Relaxed structures: Sn

In pure Sn, every Sn atom was replaced by Si, Ge or Pb. Each began in the structure of Sn, and the atoms and the lattice relaxed within its symmetry.

Sn (Pm-3n), unstable to distortion according to a learned potential, relaxed in r2SCAN (VASP):
{"group": "Pm-3n", "cell": {"a": 6.061}, "sites": [["Sn", "2a", 0, 0, 0], ["Sn", "6c", 0, 0.5, 0.25]]}

Sn (Pm-3n), unstable to distortion according to a learned potential, relaxed in PBEsol (Quantum ESPRESSO):
{"group": "Pm-3n", "cell": {"a": 5.988}, "sites": [["Sn", "2a", 0, 0, 0], ["Sn", "6c", 0, 0.5, 0.25]]}

Sn (Pm-3n), unstable to distortion according to a learned potential, relaxed in rSCAN (VASP):
{"group": "Pm-3n", "cell": {"a": 6.07}, "sites": [["Sn", "2a", 0, 0, 0], ["Sn", "6c", 0, 0.5, 0.25]]}

Sn (Pm-3n), unstable to distortion according to a learned potential, relaxed in OFR2 (VASP):
{"group": "Pm-3n", "cell": {"a": 6.001}, "sites": [["Sn", "2a", 0, 0, 0], ["Sn", "6c", 0, 0.5, 0.25]]}

Si (Pm-3n), unstable to distortion according to a learned potential, relaxed in r2SCAN (VASP):
{"group": "Pm-3n", "cell": {"a": 4.85}, "sites": [["Si", "2a", 0, 0, 0], ["Si", "6c", 0, 0.5, 0.25]]}

Si (Pm-3n), unstable to distortion according to a learned potential, relaxed in PBEsol (Quantum ESPRESSO):
{"group": "Pm-3n", "cell": {"a": 4.87}, "sites": [["Si", "2a", 0, 0, 0], ["Si", "6c", 0, 0.5, 0.25]]}

Si (Pm-3n), unstable to distortion according to a learned potential, relaxed in OFR2 (VASP):
{"group": "Pm-3n", "cell": {"a": 4.89}, "sites": [["Si", "2a", 0, 0, 0], ["Si", "6c", 0, 0.5, 0.25]]}

Ge (Pm-3n), unstable to distortion according to a learned potential, relaxed in r2SCAN (VASP):
{"group": "Pm-3n", "cell": {"a": 5.358}, "sites": [["Ge", "2a", 0, 0, 0], ["Ge", "6c", 0, 0.5, 0.25]]}

Ge (Pm-3n), unstable to distortion according to a learned potential, relaxed in PBEsol (Quantum ESPRESSO):
{"group": "Pm-3n", "cell": {"a": 5.319}, "sites": [["Ge", "2a", 0, 0, 0], ["Ge", "6c", 0, 0.5, 0.25]]}

Ge (Pm-3n), unstable to distortion according to a learned potential, relaxed in OFR2 (VASP):
{"group": "Pm-3n", "cell": {"a": 5.32}, "sites": [["Ge", "2a", 0, 0, 0], ["Ge", "6c", 0, 0.5, 0.25]]}

Pb (Pm-3n), unstable to distortion according to a learned potential, relaxed in r2SCAN (VASP):
{"group": "Pm-3n", "cell": {"a": 6.344}, "sites": [["Pb", "2a", 0, 0, 0], ["Pb", "6c", 0, 0.5, 0.25]]}

Pb (Pm-3n), unstable to distortion according to a learned potential, relaxed in PBEsol (Quantum ESPRESSO):
{"group": "Pm-3n", "cell": {"a": 6.258}, "sites": [["Pb", "2a", 0, 0, 0], ["Pb", "6c", 0, 0.5, 0.25]]}

Pb (Pm-3n), unstable to distortion according to a learned potential, relaxed in rSCAN (VASP):
{"group": "Pm-3n", "cell": {"a": 6.356}, "sites": [["Pb", "2a", 0, 0, 0], ["Pb", "6c", 0, 0.5, 0.25]]}

Pb (Pm-3n), unstable to distortion according to a learned potential, relaxed in OFR2 (VASP):
{"group": "Pm-3n", "cell": {"a": 6.265}, "sites": [["Pb", "2a", 0, 0, 0], ["Pb", "6c", 0, 0.5, 0.25]]}
